Relaxed structures: PbCd2SeTe2

In PbCd2SeTe2, every Cd atom was replaced by Mg or Zn. Each began in the structure of PbCd2SeTe2, and the atoms and the lattice relaxed within its symmetry.

PbCd2SeTe2 (Cm), relaxed in PBEsol:
{"group": "Cm", "cell": {"a": 16.238, "b": 4.624, "c": 11.027, "beta": 97.32}, "sites": [["Cd", "2a", 0.0676, 0, 0.5938], ["Cd", "2a", 0.2822, 0.5, 0.5673], ["Cd", "2a", 0.4066, 0, 0.2759], ["Cd", "2a", 0.4301, 0, 0.8816], ["Pb", "2a", 0.0942, 0, 0.2499], ["Pb", "2a", 0.1862, 0.5, 0.9672], ["Se", "2a", 0.015, 0.5, 0.1117], ["Se", "2a", 0.2068, 0, 0.4963], ["Te", "2a", 0.0552, 0.5, 0.7295], ["Te", "2a", 0.2514, 0, 0.1315], ["Te", "2a", 0.3351, 0.5, 0.8223], ["Te", "2a", 0.4197, 0.5, 0.4232]]}

PbMg2SeTe2 (Cm), relaxed in PBEsol:
{"group": "Cm", "cell": {"a": 16.011, "b": 4.612, "c": 10.928, "beta": 96.63}, "sites": [["Mg", "2a", 0.067, 0, 0.5978], ["Mg", "2a", 0.2789, 0.5, 0.5624], ["Mg", "2a", 0.4056, 0, 0.276], ["Mg", "2a", 0.4285, 0, 0.8934], ["Pb", "2a", 0.0967, 0, 0.2509], ["Pb", "2a", 0.1884, 0.5, 0.9592], ["Se", "2a", 0.0141, 0.5, 0.1153], ["Se", "2a", 0.2061, 0, 0.5028], ["Te", "2a", 0.0496, 0.5, 0.7289], ["Te", "2a", 0.2547, 0, 0.1256], ["Te", "2a", 0.3394, 0.5, 0.8159], ["Te", "2a", 0.4209, 0.5, 0.422]]}

PbZn2SeTe2 (Cm), relaxed in PBEsol:
{"group": "Cm", "cell": {"a": 15.745, "b": 4.328, "c": 10.601, "beta": 97.0}, "sites": [["Pb", "2a", 0.092, 0, 0.2534], ["Pb", "2a", 0.1888, 0.5, 0.9635], ["Se", "2a", 0.0027, 0.5, 0.1032], ["Se", "2a", 0.2064, 0, 0.513], ["Te", "2a", 0.0499, 0.5, 0.7222], ["Te", "2a", 0.2583, 0, 0.1445], ["Te", "2a", 0.3411, 0.5, 0.8136], ["Te", "2a", 0.4202, 0.5, 0.4257], ["Zn", "2a", 0.0666, 0, 0.5928], ["Zn", "2a", 0.2835, 0.5, 0.5665], ["Zn", "2a", 0.4093, 0, 0.2778], ["Zn", "2a", 0.4312, 0, 0.8739]]}

PbMg2SeTe2 (Cm), held on the lattice of PbCd2SeTe2, relaxed in r2SCAN:
{"group": "Cm", "cell": {"a": 16.497, "b": 4.66, "c": 11.175, "beta": 97.69}, "sites": [["Mg", "2a", 0.0655, 0, 0.5976], ["Mg", "2a", 0.2784, 0.5, 0.5607], ["Mg", "2a", 0.4025, 0, 0.2751], ["Mg", "2a", 0.4352, 0, 0.8887], ["Pb", "2a", 0.094, 0, 0.2484], ["Pb", "2a", 0.198, 0.5, 0.9551], ["Se", "2a", 0.0075, 0.5, 0.1176], ["Se", "2a", 0.2027, 0, 0.5086], ["Te", "2a", 0.0531, 0.5, 0.7302], ["Te", "2a", 0.25, 0, 0.1314], ["Te", "2a", 0.3443, 0.5, 0.8145], ["Te", "2a", 0.4187, 0.5, 0.4221]]}

PbMg2SeTe2 (Cm), held on the lattice of PbCd2SeTe2, relaxed in PBEsol:
{"group": "Cm", "cell": {"a": 16.238, "b": 4.624, "c": 11.027, "beta": 97.32}, "sites": [["Mg", "2a", 0.0666, 0, 0.5975], ["Mg", "2a", 0.2793, 0.5, 0.5614], ["Mg", "2a", 0.405, 0, 0.2744], ["Mg", "2a", 0.4313, 0, 0.8909], ["Pb", "2a", 0.0954, 0, 0.2506], ["Pb", "2a", 0.192, 0.5, 0.9582], ["Se", "2a", 0.0123, 0.5, 0.116], ["Se", "2a", 0.2045, 0, 0.5047], ["Te", "2a", 0.0509, 0.5, 0.7297], ["Te", "2a", 0.252, 0, 0.1291], ["Te", "2a", 0.3405, 0.5, 0.816], ["Te", "2a", 0.4203, 0.5, 0.4216]]}
